Relaxed structures: Ni2InSb

A uniaxial stress strained Ni2InSb along [001]. Positive strain is tensile. Indices refer to the conventional cell of the ordered crystal (Pmn21). The atoms and the rest of the lattice relaxed, so that the only stress is the imposed one.

Ni2InSb (Pmn21), -1.5% uniaxial strain along [001], relaxed in PBEsol (Quantum ESPRESSO):
{"group": "Pmn2_1", "cell": {"a": 3.859, "b": 6.136, "c": 5.396}, "sites": [["In", "2a", 0, 0.9398, 0.3736], ["Ni", "2a", 0, 0.2898, 0.6639], ["Ni", "2a", 0, 0.7543, 0.846], ["Sb", "2a", 0, 0.4177, 0.1165]]}

Ni2InSb (Pmn21), -3% uniaxial strain along [001], relaxed in PBEsol (Quantum ESPRESSO):
{"group": "Pmn2_1", "cell": {"a": 3.894, "b": 6.152, "c": 5.314}, "sites": [["In", "2a", 0, 0.9374, 0.3703], ["Ni", "2a", 0, 0.2913, 0.6604], ["Ni", "2a", 0, 0.7568, 0.8489], ["Sb", "2a", 0, 0.4165, 0.1204]]}

Ni2InSb (Pmn21), -4.5% uniaxial strain along [001], relaxed in PBEsol (Quantum ESPRESSO):
{"group": "Pmn2_1", "cell": {"a": 3.926, "b": 6.182, "c": 5.232}, "sites": [["In", "2a", 0, 0.9353, 0.3677], ["Ni", "2a", 0, 0.2925, 0.6569], ["Ni", "2a", 0, 0.7594, 0.8517], ["Sb", "2a", 0, 0.4155, 0.1237]]}

Ni2InSb (Pmn21), -4.5% uniaxial strain along [001], other dimensions held, relaxed in PBEsol (Quantum ESPRESSO):
{"group": "Pmn2_1", "cell": {"a": 3.83, "b": 6.115, "c": 5.232}, "sites": [["In", "2a", 0, 0.936, 0.3699], ["Ni", "2a", 0, 0.2917, 0.6588], ["Ni", "2a", 0, 0.7613, 0.8502], ["Sb", "2a", 0, 0.4164, 0.121]]}
